Relaxed structures: CaBiO3

In CaBiO3, a fraction x of the Ca atoms was replaced by Sr. Every composition used one cell of 10 atoms with 2 of these sites, and the atoms and the lattice relaxed.

CaBiO3 (R3), relaxed in N12 (VASP):
{"group": "R3", "cell": {"a": 5.836, "c": 14.913}, "sites": [["Bi", "3a", 0, 0, 0.5031], ["Bi", "3a", 0, 0, 0.7149], ["Ca", "3a", 0, 0, 0.0011], ["Ca", "3a", 0, 0, 0.2213], ["O", "9b", 0.0647, 0.3424, 0.7802], ["O", "9b", 0.0675, 0.6788, 0.2821]]}

SrCaBi2O6 (R3), relaxed in PBEsol (our DFT code):
{"group": "R3", "cell": {"a": 5.991, "c": 14.603}, "sites": [["Bi", "3a", 0, 0, 0.2824], ["Bi", "3a", 0, 0, 0.4982], ["Ca", "3a", 0, 0, 0.7815], ["O", "9b", 0.0409, 0.7597, 0.3846], ["O", "9b", 0.0666, 0.3345, 0.8806], ["Sr", "3a", 0, 0, 0.0151]]}

SrCaBi2O6 (R3), relaxed in N12 (VASP):
{"group": "R3", "cell": {"a": 5.978, "c": 14.669}, "sites": [["Bi", "3a", 0, 0, 0.2824], ["Bi", "3a", 0, 0, 0.4968], ["Ca", "3a", 0, 0, 0.7818], ["O", "9b", 0.0409, 0.7601, 0.3846], ["O", "9b", 0.0666, 0.3348, 0.8814], ["Sr", "3a", 0, 0, 0.0137]]}

SrCaBi2O6 (R3), relaxed in r2SCAN+D3(BJ)-ATM (our DFT code):
{"group": "R3", "cell": {"a": 6.013, "c": 14.453}, "sites": [["Bi", "3a", 0, 0, 0.2818], ["Bi", "3a", 0, 0, 0.499], ["Ca", "3a", 0, 0, 0.7814], ["O", "9b", 0.0426, 0.7634, 0.3847], ["O", "9b", 0.0714, 0.3383, 0.8792], ["Sr", "3a", 0, 0, 0.0186]]}

SrBiO3 (R3), relaxed in r2SCAN (our DFT code):
{"group": "R3", "cell": {"a": 6.167, "c": 14.774}, "sites": [["Bi", "3a", 0, 0, 0.2819], ["Bi", "3a", 0, 0, 0.495], ["O", "9b", 0.0154, 0.7552, 0.3856], ["O", "9b", 0.0666, 0.3434, 0.8839], ["Sr", "3a", 0, 0, 0.0111], ["Sr", "3a", 0, 0, 0.7761]]}

SrBiO3 (R3), relaxed in PBEsol (our DFT code):
{"group": "R3", "cell": {"a": 6.116, "c": 14.879}, "sites": [["Bi", "3a", 0, 0, 0.2828], ["Bi", "3a", 0, 0, 0.4952], ["O", "9b", 0.0145, 0.7512, 0.3851], ["O", "9b", 0.0604, 0.3401, 0.8847], ["Sr", "3a", 0, 0, 0.0085], ["Sr", "3a", 0, 0, 0.7767]]}

SrBiO3 (R3), relaxed in N12 (VASP):
{"group": "R3", "cell": {"a": 6.107, "c": 14.977}, "sites": [["Bi", "3a", 0, 0, 0.2828], ["Bi", "3a", 0, 0, 0.4936], ["O", "9b", 0.0142, 0.7516, 0.385], ["O", "9b", 0.0601, 0.3408, 0.8856], ["Sr", "3a", 0, 0, 0.0072], ["Sr", "3a", 0, 0, 0.7771]]}

SrBiO3 (R3), relaxed in r2SCAN+D3(BJ)-ATM (our DFT code):
{"group": "R3", "cell": {"a": 6.155, "c": 14.658}, "sites": [["Bi", "3a", 0, 0, 0.2819], ["Bi", "3a", 0, 0, 0.4963], ["O", "9b", 0.0151, 0.7549, 0.3857], ["O", "9b", 0.0661, 0.3434, 0.8834], ["Sr", "3a", 0, 0, 0.012], ["Sr", "3a", 0, 0, 0.7754]]}
